Relaxed structures: BaAl2SnO6

In BaAl2SnO6 at 4.5 GPa, every Sn atom was replaced by Ti, Hf or Pb. Each began in the structure of BaAl2SnO6, and the atoms and the lattice relaxed at 4.5 GPa within its symmetry.

BaAl2TiO6 (R32), at 4.5 GPa, relaxed in PBE (VASP):
{"group": "R32", "cell": {"a": 5.301, "c": 13.341}, "sites": [["Al", "6c", 0, 0, 0.2419], ["Ba", "3b", 0, 0, 0.5], ["O", "9d", 0, 0.3605, 0], ["O", "9e", 0, 0.5332, 0.5], ["Ti", "3a", 0, 0, 0]]}

BaAl2HfO6 (R32), at 4.5 GPa, relaxed in PBE (VASP):
{"group": "R32", "cell": {"a": 5.351, "c": 13.144}, "sites": [["Al", "6c", 0, 0, 0.2456], ["Ba", "3b", 0, 0, 0.5], ["Hf", "3a", 0, 0, 0], ["O", "9d", 0, 0.3838, 0], ["O", "9e", 0, 0.533, 0.5]]}

BaAl2PbO6 (R32), at 4.5 GPa, relaxed in PBE (VASP):
{"group": "R32", "cell": {"a": 5.415, "c": 13.417}, "sites": [["Al", "6c", 0, 0, 0.2435], ["Ba", "3b", 0, 0, 0.5], ["O", "9d", 0, 0.4111, 0], ["O", "9e", 0, 0.5268, 0.5], ["Pb", "3a", 0, 0, 0]]}
